NbRe4 (I4/mmm)

NbRe4 was derived from NbW4 (I4/mmm; itself made from W by substitution) by replacing W by Re.

Method
Our DFT code relaxed the cell in r2SCAN, with our DFT code's soft PAW datasets, plane waves to 500 eV, Gaussian smearing of 0.1 eV. A copy was also relaxed with PBEsol (our DFT code).

Computing times, on virtual CPUs of a shared Intel Xeon server
Method | k-points | One run
r2SCAN (our DFT code) | 12×12×12 | 1.8 min on 1 CPU
PBEsol (our DFT code) | 12×12×12 | 81 s on 1 CPU
MS-B86bl (VASP) | 12×12×12 | not given
r2SCAN+SOC (our DFT code) | 12×12×12 | 2.6 min on 2 CPUs
HSE06 (our DFT code) | 10×10×10 | 63 s on 8 CPUs
PBEsol+DMFT (w2dynamics) | 12×12×12 | not given
One run is the wall time to compute the 5-atom cell from scratch, at fixed geometry with those k-points, plus any analysis of its bands, orbitals and charges, which differs between methods. DMFT's k-points and times are for primitive cells, which can have fewer atoms, and one run covers its bands and all the iterations of its loop.

A machine-learned potential finds that this structure, once disturbed, distorts and gains at least 52 meV per atom. The plasma energy is the unscreened one, from the bands' slopes on the Fermi surface, which was sampled on a fine grid of its own, and not on the k-mesh. It is not the plasmon's energy, which is shifted by transitions between bands. Among metals that have been measured, Drude fits to optical data mostly come within 10% of such values for simple and noble metals. They are up to about 40% lower for transition metals and their compounds, and lower still for strongly correlated ones. The mean over directions is a root mean square. Spin-orbit coupling can matter with Re: in tests on metals with 5d elements, it lowered the plasma energy by 5% typically and 17% at most. The product ρλ of resistivity and mean free path follows from the Fermi surface alone, which was sampled on a fine grid of its own, and not on the k-mesh. It assumes one mean free path λ for all electrons, and gives neither ρ nor λ by itself. The smaller it is, the less resistivity a thin film's or wire's surfaces add. As a guide to real films it is rough: among metals that have been measured, fits to resistivity against thickness match it for some, and are larger for most, at times tenfold. The mean over directions is a harmonic one. Spin-orbit coupling can matter with Re: in tests on W and Pt, it raised ρλ by 10 to 25%.

Structure
The crystal is tetragonal (I4/mmm). Its primitive cell in POSCAR format:
NbRe4
1.0
0 -3.1208 0
-3.1208 0 0
1.5604 -1.5604 -7.8873
Nb Re
1 4
Direct
0.5 0.5 0
0.3001 0.6999 0.3998
0.8987 0.1013 0.2025
0.1013 0.8987 0.7975
0.6999 0.3001 0.6002

Properties
Property | Method and value
Formation energy (eV/atom) | r2SCAN gives 0.059, PBEsol gives 0.117
Volume per atom (Å³) | r2SCAN gives 15.36, PBEsol gives 15.15
Drude plasma energy (mean over directions), in eV | r2SCAN gives 7.71, PBEsol gives 7.98
Resistivity times mean free path, ρλ (mean over directions), in 10⁻¹⁶ Ω m² | r2SCAN gives 5.71, PBEsol gives 5.41

It has no band gap in r2SCAN, and the states at the Fermi level are mainly Re d. It has none in HSE06 either. The machine-learned potential SevenNet-0 disagrees on the formation energy, giving −0.067 eV/atom. Dynamical mean-field theory (PBEsol+DMFT in w2dynamics; U = 3 eV and J = 0.48 eV on Nb d) describes the paramagnet at 600 K. Such results depend on U and J. The paramagnet is a Fermi liquid. It has a mass enhancement of 1.0 and no large unscreened d moment.

Stability
At 0 K, PBEsol finds no imaginary vibration at the zone centre, though the machine-learned potential SevenNet-0 finds almost no stiffness against one strain. In r2SCAN it is unstable against its elements.